Relaxed structures: TaSi2

In TaSi2, one Si atom in 18 was replaced by Be, Ru or Ir. All runs used one cell of 27 atoms, in which the atoms and the lattice relaxed.

Be substituting for Si in TaSi2 (P3212), 1 in 18, relaxed in r2SCAN:
27
Lattice="4.7698 0 6.5574 -2.3834 4.1238 6.5563 -2.3834 -4.1238 6.5563" pbc="T T T"
Si -1.159 -0.663 4.361
Si 1.126 0.647 4.372
Ta -1.196 2.052 4.371
Si -0.081 -1.364 6.539
Be -2.383 -2.779 6.556
Ta -2.383 0.033 6.556
Ta 2.366 -0.015 6.553
Si -0.004 1.305 6.561
Si -2.383 2.896 6.556
Si 1.133 -0.661 8.727
Si -1.135 0.65 8.748
Si 3.679 0.681 8.663
Ta 1.195 2.063 8.742
Si -1.255 3.482 8.731
Ta -1.178 -2.066 8.764
Ta 1.181 -2.066 10.906
Si -1.13 -0.661 10.943
Si 1.137 0.65 10.922
Ta -1.192 2.063 10.928
Si 1.258 3.482 10.94
Si -3.676 0.681 11.007
Si 0.084 -1.364 13.131
Ta -2.363 -0.015 13.117
Si 0.007 1.305 13.109
Si 1.162 -0.663 15.309
Si -1.123 0.647 15.298
Ta 1.199 2.052 15.299

Be substituting for Si in TaSi2 (P3212), 1 in 18, relaxed in PBEsol:
27
Lattice="4.7515 0 6.5528 -2.3744 4.1088 6.5518 -2.3744 -4.1088 6.5518" pbc="T T T"
Si -1.161 -0.662 4.356
Si 1.128 0.649 4.369
Ta -1.192 2.044 4.367
Si -0.08 -1.366 6.534
Ta 2.358 -0.014 6.548
Be -2.374 -2.762 6.552
Ta -2.374 0.031 6.552
Si -0.004 1.308 6.556
Si -2.374 2.878 6.552
Si 1.137 -0.663 8.722
Si -1.136 0.651 8.742
Si 3.66 0.683 8.656
Ta 1.191 2.055 8.736
Si -1.242 3.464 8.726
Ta -1.175 -2.059 8.753
Ta 1.178 -2.059 10.903
Si -1.134 -0.663 10.935
Si 1.138 0.651 10.915
Ta -1.188 2.055 10.92
Si 1.245 3.464 10.93
Si -3.657 0.683 11.001
Si 0.083 -1.366 13.122
Ta -2.355 -0.014 13.109
Si 0.006 1.308 13.1
Si 1.163 -0.662 15.3
Si -1.125 0.649 15.287
Ta 1.195 2.044 15.289

Be substituting for Si in TaSi2 (P3212), 1 in 18, relaxed in HSE06:
27
Lattice="4.7701 0 6.5454 -2.3837 4.125 6.5444 -2.3837 -4.125 6.5444" pbc="T T T"
Si -1.159 -0.661 4.351
Si 1.126 0.647 4.364
Ta -1.195 2.053 4.362
Be -2.384 -2.782 6.544
Si -0.081 -1.365 6.528
Ta -2.384 0.034 6.544
Ta 2.367 -0.014 6.542
Si -0.004 1.307 6.549
Si -2.384 2.894 6.544
Si 3.681 0.681 8.645
Ta -1.177 -2.067 8.749
Si 1.134 -0.661 8.71
Si -1.134 0.65 8.732
Ta 1.196 2.063 8.725
Si -1.254 3.482 8.716
Ta 1.18 -2.067 10.886
Si -1.132 -0.661 10.924
Si 1.137 0.65 10.902
Ta -1.193 2.063 10.909
Si 1.257 3.482 10.919
Si -3.678 0.681 10.989
Si 0.084 -1.365 13.107
Ta -2.364 -0.014 13.093
Si 0.007 1.307 13.086
Si 1.162 -0.661 15.283
Si -1.123 0.647 15.27
Ta 1.198 2.053 15.272

Ru substituting for Si in TaSi2 (P3212), 1 in 18, relaxed in r2SCAN:
27
Lattice="4.7761 0 6.6271 -2.3784 4.1415 6.62 -2.3784 -4.1415 6.62" pbc="T T T"
Si -1.158 -0.668 4.394
Si 1.142 0.646 4.43
Ta -1.177 2.07 4.426
Ru -2.378 -2.777 6.62
Si -0.086 -1.381 6.59
Ta -2.378 0.027 6.62
Ta 2.386 -0.018 6.624
Si 0.001 1.305 6.629
Si -2.378 2.913 6.62
Si 1.131 -0.653 8.797
Si -1.142 0.657 8.833
Si 3.669 0.671 8.804
Ta 1.192 2.069 8.826
Si -1.258 3.491 8.83
Ta -1.165 -2.057 8.897
Ta 1.184 -2.057 10.97
Si 1.162 0.657 11.034
Ta -1.172 2.069 11.041
Si 1.277 3.491 11.037
Si -1.111 -0.653 11.07
Si -3.65 0.671 11.063
Ta -2.366 -0.018 13.244
Si 0.018 1.305 13.238
Si 0.106 -1.381 13.278
Si -1.123 0.646 15.437
Ta 1.196 2.07 15.441
Si 1.178 -0.668 15.473

Ru substituting for Si in TaSi2 (P3212), 1 in 18, relaxed in PBEsol:
27
Lattice="4.7589 0 6.6214 -2.3685 4.1266 6.6134 -2.3685 -4.1266 6.6134" pbc="T T T"
Si -1.157 -0.665 4.388
Si 1.145 0.649 4.427
Ta -1.171 2.063 4.42
Ru -2.368 -2.767 6.613
Si -0.084 -1.384 6.584
Ta -2.368 0.02 6.613
Ta 2.382 -0.016 6.617
Si 0.001 1.309 6.623
Si -2.368 2.891 6.613
Si 1.135 -0.656 8.789
Si -1.144 0.659 8.825
Si 3.649 0.674 8.796
Ta 1.187 2.062 8.818
Si -1.244 3.473 8.825
Ta -1.162 -2.049 8.885
Ta 1.184 -2.049 10.963
Si 1.165 0.659 11.023
Ta -1.166 2.062 11.03
Si 1.266 3.473 11.024
Si -1.113 -0.656 11.059
Si -3.627 0.674 11.052
Ta -2.36 -0.016 13.232
Si 0.021 1.309 13.225
Si 0.105 -1.384 13.265
Si -1.123 0.649 15.421
Ta 1.193 2.063 15.429
Si 1.179 -0.665 15.46

Ru substituting for Si in TaSi2 (P3212), 1 in 18, relaxed in HSE06:
27
Lattice="4.7781 0 6.6223 -2.3729 4.1409 6.6105 -2.3729 -4.1409 6.6105" pbc="T T T"
Si -1.155 -0.663 4.382
Si 1.147 0.644 4.426
Ta -1.171 2.072 4.422
Ru -2.373 -2.772 6.611
Si -0.092 -1.387 6.576
Ta -2.373 0.024 6.611
Ta 2.391 -0.018 6.614
Si 0.003 1.306 6.623
Si -2.373 2.933 6.611
Si 1.136 -0.658 8.784
Si -1.138 0.656 8.822
Si 3.677 0.677 8.785
Ta 1.198 2.065 8.813
Si -1.246 3.484 8.825
Ta -1.157 -2.06 8.89
Ta 1.189 -2.06 10.953
Si 1.17 0.656 11.022
Ta -1.166 2.065 11.031
Si 1.279 3.484 11.018
Si -1.104 -0.658 11.059
Si -3.645 0.677 11.058
Ta -2.359 -0.018 13.229
Si 0.029 1.306 13.221
Si 0.124 -1.387 13.268
Si -1.115 0.644 15.418
Ta 1.203 2.072 15.421
Si 1.187 -0.663 15.462

Ir substituting for Si in TaSi2 (P3212), 1 in 18, relaxed in r2SCAN:
27
Lattice="4.7874 0 6.6267 -2.3757 4.1488 6.6134 -2.3757 -4.1488 6.6134" pbc="T T T"
Si -1.157 -0.655 4.385
Si 1.146 0.64 4.428
Ta -1.17 2.077 4.421
Ir -2.376 -2.791 6.613
Si -0.106 -1.386 6.582
Ta -2.376 0.049 6.613
Ta 2.382 -0.038 6.61
Si 0.01 1.305 6.626
Si -2.376 2.938 6.613
Si 1.136 -0.651 8.785
Si -1.138 0.657 8.829
Si 3.68 0.678 8.79
Ta 1.206 2.073 8.817
Si -1.241 3.488 8.835
Ta -1.149 -2.062 8.908
Ta 1.185 -2.062 10.945
Si 1.174 0.657 11.024
Ta -1.17 2.073 11.037
Si 1.277 3.488 11.018
Si -1.1 -0.651 11.069
Si -3.644 0.678 11.063
Ta -2.346 -0.038 13.244
Si 0.026 1.305 13.228
Si 0.142 -1.386 13.271
Si -1.11 0.64 15.426
Ta 1.206 2.077 15.432
Si 1.193 -0.655 15.468

Ir substituting for Si in TaSi2 (P3212), 1 in 18, relaxed in PBEsol:
27
Lattice="4.7702 0 6.6214 -2.3659 4.1336 6.6072 -2.3659 -4.1336 6.6072" pbc="T T T"
Si -1.157 -0.655 4.381
Si 1.149 0.643 4.426
Ta -1.165 2.069 4.415
Ir -2.366 -2.778 6.607
Si -0.099 -1.388 6.578
Ta -2.366 0.043 6.607
Ta 2.379 -0.034 6.605
Si 0.01 1.31 6.62
Si -2.366 2.914 6.607
Si 1.141 -0.654 8.777
Si -1.139 0.659 8.821
Si 3.66 0.679 8.785
Ta 1.203 2.065 8.81
Si -1.229 3.47 8.829
Ta -1.147 -2.055 8.896
Ta 1.185 -2.055 10.939
Si 1.177 0.659 11.015
Ta -1.164 2.065 11.025
Si 1.267 3.47 11.007
Si -1.102 -0.654 11.059
Si -3.622 0.679 11.051
Ta -2.341 -0.034 13.231
Si 0.028 1.31 13.216
Si 0.137 -1.388 13.258
Si -1.11 0.643 15.41
Ta 1.203 2.069 15.421
Si 1.196 -0.655 15.454

Ir substituting for Si in TaSi2 (P3212), 1 in 18, relaxed in HSE06:
27
Lattice="4.786 0 6.618 -2.3743 4.1493 6.6043 -2.3743 -4.1493 6.6043" pbc="T T T"
Si -1.156 -0.65 4.374
Si 1.148 0.639 4.422
Ta -1.166 2.079 4.416
Ir -2.374 -2.789 6.604
Si -0.116 -1.392 6.569
Ta -2.374 0.047 6.604
Ta 2.383 -0.041 6.599
Si 0.009 1.305 6.617
Si -2.374 2.949 6.604
Si 1.135 -0.654 8.77
Si -1.139 0.657 8.818
Si 3.678 0.684 8.77
Ta 1.207 2.073 8.803
Si -1.236 3.483 8.826
Ta -1.147 -2.064 8.9
Ta 1.184 -2.064 10.927
Si 1.176 0.657 11.009
Ta -1.17 2.073 11.023
Si 1.274 3.483 11.001
Si -1.098 -0.654 11.057
Si -3.641 0.684 11.056
Ta -2.346 -0.041 13.227
Si 0.028 1.305 13.209
Si 0.153 -1.392 13.258
Si -1.11 0.639 15.405
Ta 1.203 2.079 15.411
Si 1.194 -0.65 15.452
